Orthorhombic Hf3TiBi4 from first principles

The starting structure is a calculated one from the Alexandria database (agm003555521).

Method
The geometry is from r2SCAN+D3(BJ) (our DFT code, 500 eV cutoff) under symmetry constraints. Single-point runs followed with the hybrid HSE06+D3(BJ) (our DFT code) and OFR2 (VASP). Values from rVV10 (our DFT code) follow a separate relaxation.

Computing times, on virtual CPUs of a shared AMD EPYC server
Method | k-points | One run
r2SCAN+D3(BJ) (our DFT code) | 6×3×4 | 79 s on 2 CPUs
r2SCAN+D3(BJ) (VASP) | 6×3×4 | not given
rVV10 (our DFT code) | 6×3×4 | 74 s on 2 CPUs
r2SCAN+SOC (our DFT code) | 6×3×4 | 1.7 min on 6 CPUs
OFR2 (VASP) | 6×3×4 | not given
SCAN+rVV10 (VASP) | 6×3×4 | not given
HSE06+D3(BJ) (our DFT code) | 6×3×4 | 2.4 min on 12 CPUs
One run is the wall time to compute the 16-atom cell from scratch, at fixed geometry with those k-points, plus any analysis of its bands, orbitals and charges, which differs between methods.

HSE06+D3(BJ) tends to make a metal's bands too wide and its moments too large, so a GGA is often nearer to measurement. OFR2 is an orbital-free form of r2SCAN, made for metals, which takes the density's Laplacian in place of the kinetic energy density. The density of states is a broadened average over interpolated bands, and can be 20% or more from the value at the Fermi level itself.

Structure
Orthorhombic, Pmmn (No. 59, origin choice 1), with a = 5.232 Å, b = 10.424 Å, c = 7.640 Å
Ti 2b (1/2, 0, 0.096)
Hf 2a (0, 0, 0.889), 4e (0, 0.2520, 0.109)
Bi 2a (0, 0, 0.292), 2b (0, 1/2, 0.304), 4e (0, 0.2591, 0.702)

Properties
Formation energy (eV/atom): r2SCAN+D3(BJ) gives −0.228, rVV10 gives −0.117
Volume per atom (Å³): r2SCAN+D3(BJ) gives 26.04, rVV10 gives 27.27
Density of states within 0.4 eV of E_F (states/eV per atom): r2SCAN+D3(BJ) gives 0.72, HSE06+D3(BJ) gives 0.56, rVV10 gives 0.88, OFR2 gives 0.80
Highest phonon at Γ (cm⁻¹): rVV10 gives 207

It has no band gap in r2SCAN+D3(BJ), and the states at the Fermi level are mainly Hf d, Bi p and Ti d. It has none in HSE06+D3(BJ) either.